Relaxed structures: BaMoO3

The amount of Sc in BaMoO3 was varied, by putting it in place of one Ba atom in cells of 35 and 20 atoms. In each cell the atoms and the lattice relaxed.

BaMoO3 (Pm-3m), relaxed in PBEsol+U (VASP):
{"group": "Pm-3m", "cell": {"a": 4.027}, "sites": [["Ba", "1a", 0, 0, 0], ["Mo", "1b", 0.5, 0.5, 0.5], ["O", "3c", 0, 0.5, 0.5]]}

BaMoO3 (Pm-3m), relaxed in TM (VASP):
{"group": "Pm-3m", "cell": {"a": 4.045}, "sites": [["Ba", "1a", 0, 0, 0], ["Mo", "1b", 0.5, 0.5, 0.5], ["O", "3c", 0, 0.5, 0.5]]}

BaMoO3 (Pm-3m), relaxed in HSEsol (our DFT code):
{"group": "Pm-3m", "cell": {"a": 3.984}, "sites": [["Ba", "1a", 0, 0, 0], ["Mo", "1b", 0.5, 0.5, 0.5], ["O", "3c", 0, 0.5, 0.5]]}

Sc substituting for Ba in BaMoO3 (Pm-3m), 14.3% Sc, relaxed in r2SCAN (our DFT code) (doubtful: the cell's symmetry or starting geometry may have kept it from a lower structure):
35
Lattice="4.0209 4.0179 -4.0289 8.0272 -4.0062 -0.0027 -0.0035 -8.0219 -4.0181" pbc="T T T"
O 10.074 -8.025 -6.074
O 4.006 -5.964 -6.073
O 8.029 -6.003 -6.065
Mo 10.049 -6.024 -6.05
O 5.958 -4.004 -6.106
O 4.017 -2.079 -6.103
Mo 6.007 -5.996 -6.045
O 10.065 -4.003 -6.047
Mo 6.011 -2.011 -6.05
O 6.104 -10.105 -4.021
Ba 4.009 -8.016 -4.019
Ba 8.025 -8.019 -4.027
O 1.951 -6.071 -4.029
O 6.032 -5.989 -4.022
Ba 4.01 -4.006 -4.023
Ba 8.035 -4.004 -4.027
O 2.009 -2.002 -4.024
O 6.013 -2.021 -4.028
O 10.094 -1.939 -4.02
Ba 4.02 0.009 -4.023
Ba 8.036 0.006 -4.031
O 5.94 2.095 -4.029
O 4.012 -6.014 -2.01
Mo 6.034 -5.999 -2
O 1.98 -4.007 -2.003
Mo 1.995 -1.987 -1.999
O 4.016 -2.007 -1.985
Mo 6.037 -2.015 -2.005
O 8.039 -2.046 -1.977
O 1.971 0.015 -1.976
O 6.024 0.006 -2.016
Mo 2.01 2.009 -2.014
O 8.028 -5.931 -1.946
O 6.086 -4.006 -1.944
Sc 0 0 0

Sc substituting for Ba in BaMoO3 (Pm-3m), 14.3% Sc, relaxed in PBEsol (our DFT code) (doubtful: the cell's symmetry or starting geometry may have kept it from a lower structure):
35
Lattice="3.9936 3.9919 -4.0006 7.9736 -3.9814 -0.0028 -0.0025 -7.9703 -3.9892" pbc="T T T"
O 5.918 -3.979 -6.06
O 3.991 -2.059 -6.054
O 10.007 -7.971 -6.028
Mo 5.969 -5.961 -6
O 7.974 -5.963 -6.019
Mo 9.98 -5.983 -6.004
O 3.98 -5.931 -6.024
O 9.994 -3.978 -6.004
Mo 5.973 -1.995 -6.005
O 6.062 -10.038 -3.992
Ba 3.978 -7.965 -3.989
Ba 7.971 -7.973 -3.997
O 1.939 -6.027 -3.999
O 5.989 -5.953 -3.993
Ba 3.984 -3.979 -3.998
Ba 7.98 -3.981 -3.994
O 1.996 -1.989 -3.995
O 5.976 -2.006 -4
O 10.026 -1.932 -3.993
Ba 3.994 0.013 -3.995
Ba 7.987 0.006 -4.003
O 5.903 2.078 -4.001
O 3.986 -5.976 -1.996
Mo 5.991 -5.965 -1.987
O 1.971 -3.981 -1.988
Mo 1.985 -1.977 -1.988
O 3.991 -1.996 -1.974
Mo 5.996 -1.999 -1.993
O 7.985 -2.029 -1.969
O 1.958 0.011 -1.964
O 5.984 0.005 -2.002
Mo 1.997 1.996 -2
O 7.974 -5.901 -1.939
O 6.047 -3.981 -1.932
Sc 0 0 0

Sc substituting for Ba in BaMoO3 (Pm-3m), 14.3% Sc, relaxed in HSEsol (our DFT code) (doubtful: the cell's symmetry or starting geometry may have kept it from a lower structure):
35
Lattice="3.9594 3.9558 -3.9938 7.9079 -3.9465 -0.0013 -0.0011 -7.8963 -3.9792" pbc="T T T"
O 9.919 -7.907 -5.983
O 3.944 -5.875 -5.981
Mo 5.917 -5.903 -5.974
O 7.911 -5.911 -6.013
Mo 9.9 -5.937 -5.982
O 5.877 -3.947 -6.015
O 9.915 -3.941 -5.994
O 3.954 -2.048 -6.022
Mo 5.916 -1.984 -5.98
O 6.059 -9.995 -3.98
Ba 3.944 -7.898 -3.977
Ba 7.904 -7.909 -3.985
O 1.872 -6.03 -3.983
O 5.948 -5.911 -3.981
Ba 3.945 -3.949 -3.972
Ba 7.921 -3.938 -4.003
O 1.979 -1.97 -3.987
O 5.918 -1.976 -3.994
O 9.995 -1.857 -3.991
Ba 3.962 0.022 -3.989
Ba 7.922 0.011 -3.998
O 5.807 2.108 -3.994
O 3.953 -5.921 -1.99
Mo 5.95 -5.903 -1.995
O 7.912 -5.839 -1.953
O 1.951 -3.946 -1.981
O 5.99 -3.94 -1.959
O 3.955 -1.976 -1.961
Mo 5.949 -1.984 -2
O 7.923 -2.012 -1.994
Mo 1.967 -1.95 -1.992
O 1.947 0.02 -1.991
O 5.934 0.005 -1.998
Mo 1.98 1.978 -1.997
Sc 0 0 0

Sc substituting for Ba in BaMoO3 (Pm-3m), 25% Sc, relaxed in r2SCAN (our DFT code) (doubtful: the cell's symmetry or starting geometry may have kept it from a lower structure):
{"group": "Im-3m", "cell": {"a": 8.004}, "sites": [["Ba", "6b", 0, 0, 0.5], ["Mo", "8c", 0.25, 0.25, 0.25], ["O", "24h", 0, 0.2439, 0.2439], ["Sc", "2a", 0, 0, 0]]}

Sc substituting for Ba in BaMoO3 (Pm-3m), 25% Sc, relaxed in PBEsol (our DFT code) (doubtful: the cell's symmetry or starting geometry may have kept it from a lower structure):
{"group": "Im-3m", "cell": {"a": 7.951}, "sites": [["Ba", "6b", 0, 0, 0.5], ["Mo", "8c", 0.25, 0.25, 0.25], ["O", "24h", 0, 0.2442, 0.2442], ["Sc", "2a", 0, 0, 0]]}

Sc substituting for Ba in BaMoO3 (Pm-3m), 25% Sc, relaxed in PBEsol+U (VASP) (doubtful: the cell's symmetry or starting geometry may have kept it from a lower structure):
{"group": "Im-3m", "cell": {"a": 7.985}, "sites": [["Ba", "6b", 0, 0, 0.5], ["Mo", "8c", 0.25, 0.25, 0.25], ["O", "24h", 0, 0.2437, 0.2437], ["Sc", "2a", 0, 0, 0]]}

Sc substituting for Ba in BaMoO3 (Pm-3m), 25% Sc, relaxed in TM (VASP) (doubtful: the cell's symmetry or starting geometry may have kept it from a lower structure):
{"group": "Im-3m", "cell": {"a": 8.02}, "sites": [["Ba", "6b", 0, 0, 0.5], ["Mo", "8c", 0.25, 0.25, 0.25], ["O", "24h", 0, 0.2438, 0.2438], ["Sc", "2a", 0, 0, 0]]}

Sc substituting for Ba in BaMoO3 (Pm-3m), 25% Sc, relaxed in HSEsol (our DFT code) (doubtful: the cell's symmetry or starting geometry may have kept it from a lower structure):
{"group": "Im-3m", "cell": {"a": 7.899}, "sites": [["Ba", "6b", 0, 0, 0.5], ["Mo", "8c", 0.25, 0.25, 0.25], ["O", "24h", 0, 0.2434, 0.2434], ["Sc", "2a", 0, 0, 0]]}

Sc substituting for Ba in BaMoO3 (Pm-3m), 25% Sc, relaxed in HSE06 (our DFT code) (doubtful: the cell's symmetry or starting geometry may have kept it from a lower structure):
{"group": "Im-3m", "cell": {"a": 7.959}, "sites": [["Ba", "6b", 0, 0, 0.5], ["Mo", "8c", 0.25, 0.25, 0.25], ["O", "24h", 0, 0.2434, 0.2434], ["Sc", "2a", 0, 0, 0]]}
